Relaxed structures: W2Mo2S3Se5

In W2Mo2S3Se5, every Mo atom was replaced by Ti, V or Sn. Each began in the structure of W2Mo2S3Se5, and the atoms and the lattice relaxed within its symmetry.

W2V2S3Se5 (P3m1), held on the lattice of W2Mo2S3Se5, spin-polarized, relaxed in PBE+D3(BJ) (VASP):
{"group": "P3m1", "cell": {"a": 3.23, "c": 25.009}, "sites": [["S", "1a", 0, 0, 0.4428], ["S", "1a", 0, 0, 0.9321], ["S", "1c", "2/3", "1/3", 0.689], ["Se", "1a", 0, 0, 0.3126], ["Se", "1a", 0, 0, 0.8094], ["Se", "1c", "2/3", "1/3", 0.0511], ["Se", "1c", "2/3", "1/3", 0.1877], ["Se", "1c", "2/3", "1/3", 0.5663], ["V", "1a", 0, 0, 0.6326], ["V", "1c", "2/3", "1/3", 0.8756], ["W", "1a", 0, 0, 0.1194], ["W", "1c", "2/3", "1/3", 0.3814]]}
